Relaxed structures: PdAg2ZnAl4

Biaxial strain was applied to PdAg2ZnAl4 in the (010) plane. Positive strain is tensile. Indices refer to the conventional cell of the ordered crystal (Amm2). The atoms and the rest of the lattice relaxed, so that the only stress is the imposed one.

PdAg2ZnAl4 (Amm2), -1.6% biaxial strain in the (010) plane, relaxed in PBEsol (GPAW):
{"group": "Amm2", "cell": {"a": 8.076, "b": 3.049, "c": 10.155}, "sites": [["Ag", "2a", 0, 0, 0.9754], ["Ag", "2b", 0.5, 0, 0.0226], ["Al", "4c", 0.2106, 0, 0.6348], ["Al", "4c", 0.2762, 0, 0.3678], ["Pd", "2a", 0, 0, 0.2473], ["Zn", "2b", 0.5, 0, 0.7494]]}

PdAg2ZnAl4 (Amm2), -0.8% biaxial strain in the (010) plane, relaxed in PBEsol (GPAW):
{"group": "Amm2", "cell": {"a": 8.142, "b": 3.01, "c": 10.237}, "sites": [["Ag", "2a", 0, 0, 0.9756], ["Ag", "2b", 0.5, 0, 0.0227], ["Al", "4c", 0.212, 0, 0.6344], ["Al", "4c", 0.2743, 0, 0.368], ["Pd", "2a", 0, 0, 0.2465], ["Zn", "2b", 0.5, 0, 0.7503]]}

PdAg2ZnAl4 (Amm2), +0.8% biaxial strain in the (010) plane, relaxed in PBEsol (GPAW):
{"group": "Amm2", "cell": {"a": 8.273, "b": 2.93, "c": 10.402}, "sites": [["Ag", "2a", 0, 0, 0.975], ["Ag", "2b", 0.5, 0, 0.025], ["Al", "4c", 0.2151, 0, 0.6334], ["Al", "4c", 0.2708, 0, 0.368], ["Pd", "2a", 0, 0, 0.244], ["Zn", "2b", 0.5, 0, 0.753]]}

PdAg2ZnAl4 (Amm2), +1.6% biaxial strain in the (010) plane, relaxed in PBEsol (GPAW):
{"group": "Amm2", "cell": {"a": 8.339, "b": 2.902, "c": 10.485}, "sites": [["Ag", "2a", 0, 0, 0.9735], ["Ag", "2b", 0.5, 0, 0.0284], ["Al", "4c", 0.2163, 0, 0.6326], ["Al", "4c", 0.2692, 0, 0.3677], ["Pd", "2a", 0, 0, 0.2418], ["Zn", "2b", 0.5, 0, 0.7558]]}

PdAg2ZnAl4 (Amm2), +1.6% biaxial strain in the (010) plane, other dimensions held, relaxed in PBEsol (GPAW):
{"group": "Amm2", "cell": {"a": 8.339, "b": 2.956, "c": 10.485}, "sites": [["Ag", "2a", 0, 0, 0.9744], ["Ag", "2b", 0.5, 0, 0.0251], ["Al", "4c", 0.2139, 0, 0.6338], ["Al", "4c", 0.2702, 0, 0.3681], ["Pd", "2a", 0, 0, 0.2436], ["Zn", "2b", 0.5, 0, 0.7531]]}
